Relaxed structures: VSe2

Biaxial strain was applied to a sheet of VSe2 in its plane. Positive strain is tensile. Only the atoms relaxed in the strained cells.

A sheet of VSe2, -1% biaxial strain in its plane, spin-polarized, relaxed in PBE (VASP):
3
Lattice="3.3074 0 0 -1.6537 2.8643 0 0 0 16.2498" pbc="T T F"
Se 1.654 0.955 6.516
V 0 1.91 8.125
Se 1.654 0.955 9.734

A sheet of VSe2, +1% biaxial strain in its plane, spin-polarized, relaxed in PBE (VASP):
3
Lattice="3.3742 0 0 -1.6871 2.9222 0 0 0 16.2498" pbc="T T F"
Se 1.687 0.974 6.533
V 0 1.948 8.125
Se 1.687 0.974 9.716

A sheet of VSe2, +2% biaxial strain in its plane, spin-polarized, relaxed in PBE (VASP):
3
Lattice="3.4076 0 0 -1.7038 2.9511 0 0 0 16.2498" pbc="T T F"
Se 1.704 0.984 6.542
V 0 1.967 8.125
Se 1.704 0.984 9.708
